Relaxed structures: Ca2MgAsSb

In Ca2MgAsSb, every Mg atom was replaced by Zn or Cd. Each began in the structure of Ca2MgAsSb, and the atoms and the lattice relaxed within its symmetry.

Ca2MgAsSb (Cmc21), relaxed in optPBE-vdW (VASP):
{"group": "Cmc2_1", "cell": {"a": 4.438, "b": 16.626, "c": 7.671}, "sites": [["As", "4a", 0, 0.1766, 0.2427], ["Ca", "4a", 0, 0.0389, 0.9996], ["Ca", "4a", 0, 0.2104, 0.6297], ["Mg", "4a", 0, 0.4003, 0.8326], ["Sb", "4a", 0, 0.4314, 0.2062]]}

Ca2MgAsSb (Cmc21), relaxed in LDA (CP2K):
{"group": "Cmc2_1", "cell": {"a": 4.352, "b": 16.273, "c": 7.473}, "sites": [["As", "4a", 0, 0.1779, 0.2595], ["Ca", "4a", 0, 0.0386, 0.4991], ["Ca", "4a", 0, 0.2108, 0.8698], ["Mg", "4a", 0, 0.4002, 0.6698], ["Sb", "4a", 0, 0.4303, 0.291]]}

Ca2ZnAsSb (Cmc21), relaxed in r2SCAN (our DFT code):
{"group": "Cmc2_1", "cell": {"a": 4.323, "b": 16.052, "c": 7.524}, "sites": [["As", "4a", 0, 0.1677, 0.2508], ["Ca", "4a", 0, 0.0329, 0.9943], ["Ca", "4a", 0, 0.2167, 0.6294], ["Sb", "4a", 0, 0.4277, 0.2031], ["Zn", "4a", 0, 0.4073, 0.8332]]}

Ca2ZnAsSb (Cmc21), relaxed in PBEsol (our DFT code):
{"group": "Cmc2_1", "cell": {"a": 4.3, "b": 15.815, "c": 7.418}, "sites": [["As", "4a", 0, 0.1673, 0.2501], ["Ca", "4a", 0, 0.0311, 0.9942], ["Ca", "4a", 0, 0.2183, 0.6288], ["Sb", "4a", 0, 0.4255, 0.2054], ["Zn", "4a", 0, 0.4082, 0.8323]]}

Ca2ZnAsSb (Cmc21), relaxed in LDA (CP2K):
{"group": "Cmc2_1", "cell": {"a": 4.261, "b": 15.643, "c": 7.333}, "sites": [["As", "4a", 0, 0.1671, 0.2495], ["Ca", "4a", 0, 0.0307, 0.9939], ["Ca", "4a", 0, 0.2193, 0.6285], ["Sb", "4a", 0, 0.4247, 0.2062], ["Zn", "4a", 0, 0.409, 0.8327]]}

Ca2CdAsSb (Cmc21), relaxed in optPBE-vdW (VASP):
{"group": "Cmc2_1", "cell": {"a": 4.485, "b": 16.674, "c": 7.607}, "sites": [["As", "4a", 0, 0.1805, 0.2321], ["Ca", "4a", 0, 0.0366, 0.0064], ["Ca", "4a", 0, 0.2117, 0.6221], ["Cd", "4a", 0, 0.4026, 0.8326], ["Sb", "4a", 0, 0.4264, 0.2175]]}

Ca2CdAsSb (Cmc21), relaxed in LDA (CP2K):
{"group": "Cmc2_1", "cell": {"a": 4.369, "b": 16.14, "c": 7.404}, "sites": [["As", "4a", 0, 0.179, 0.2338], ["Ca", "4a", 0, 0.0355, 0.0044], ["Ca", "4a", 0, 0.2135, 0.623], ["Cd", "4a", 0, 0.4035, 0.8326], ["Sb", "4a", 0, 0.4253, 0.2171]]}

Ca2CdAsSb (Cmc21), held on the lattice of Ca2MgAsSb, relaxed in r2SCAN (our DFT code):
{"group": "Cmc2_1", "cell": {"a": 4.407, "b": 16.538, "c": 7.67}, "sites": [["As", "4a", 0, 0.1793, 0.2383], ["Ca", "4a", 0, 0.0389, 0.0041], ["Ca", "4a", 0, 0.2118, 0.623], ["Cd", "4a", 0, 0.4029, 0.8343], ["Sb", "4a", 0, 0.4288, 0.2112]]}

Ca2CdAsSb (Cmc21), held on the lattice of Ca2MgAsSb, relaxed in PBEsol (our DFT code):
{"group": "Cmc2_1", "cell": {"a": 4.391, "b": 16.345, "c": 7.561}, "sites": [["As", "4a", 0, 0.179, 0.2634], ["Ca", "4a", 0, 0.0367, 0.4957], ["Ca", "4a", 0, 0.2128, 0.8775], ["Cd", "4a", 0, 0.4033, 0.6666], ["Sb", "4a", 0, 0.4267, 0.286]]}

Ca2CdAsSb (Cmc21), held on the lattice of Ca2MgAsSb, relaxed in LDA (CP2K):
{"group": "Cmc2_1", "cell": {"a": 4.352, "b": 16.272, "c": 7.475}, "sites": [["As", "4a", 0, 0.1793, 0.2353], ["Ca", "4a", 0, 0.037, 0.0045], ["Ca", "4a", 0, 0.213, 0.6228], ["Cd", "4a", 0, 0.4036, 0.8333], ["Sb", "4a", 0, 0.4265, 0.2149]]}
